Computed properties of Cd4HgS5 (I-4m2)

The starting structure is that of CdS (F-43m), with 1/5 of the Cd replaced by Hg in one ordered arrangement.

Method
PBE: plane-wave DFT (VASP), gave the structure
PET-OMAD-S: machine-learned potential, relaxed for itself
LAK: meta-GGA DFT (VASP), at the PBE geometry

Computing times, on virtual CPUs of a shared server
Method | k-points | One run
PBE (VASP) | 6×6×6 | 4.3 min on 1 CPU
LAK (VASP) | 6×6×6 | 13 min on 1 CPU
PET-OMAD-S | n/a | under 1 s on 1 CPU
One run is the wall time to compute the 10-atom cell from scratch, at fixed geometry with those k-points, plus any analysis of its bands, orbitals and charges, which differs between methods.

Spin-orbit coupling is left out of the properties listed below, though the crystal holds Hg. The formation energy's elemental references include the S8 molecule.

Structure
The crystal is tetragonal (I-4m2). Its primitive cell in extended XYZ format, in Å:
10
Lattice="0 -4.2076 0 -4.2076 0 0 2.1038 -2.1038 -14.8425" pbc="T T T"
S 0 -2.104 -7.421
S -2.104 -4.208 -10.375
S 0 -2.104 -13.326
S 0 -2.104 -1.517
S -2.104 -4.208 -4.467
Cd 0 -4.208 -2.99
Cd -2.104 -2.104 -5.944
Cd 0 -4.208 -8.898
Cd -2.104 -2.104 -11.853
Hg -2.104 -2.104 0

Cd has 4 S at 2.57 Å; Hg has 4 S at 2.59 Å.

Properties
Property | Method and value
Band gap (eV) | PBE gives 0.66, LAK gives 1.33
Formation energy (eV/atom) | PBE gives −0.530, PET-OMAD-S gives −0.543
Volume per atom (Å³) | PBE gives 26.28, PET-OMAD-S gives 24.85
Bulk modulus (GPa) | PBE gives 53, PET-OMAD-S gives 60
Harmonic-mean electron mass (m_e) | PBE gives 0.086
Harmonic-mean hole mass (m_e) | PBE gives 0.23

In PBE the gap is direct; the valence edge is mainly S p; the conduction edge is mainly Cd s and S s.

Stability
At 0 K, PBE finds no imaginary vibration at the zone centre.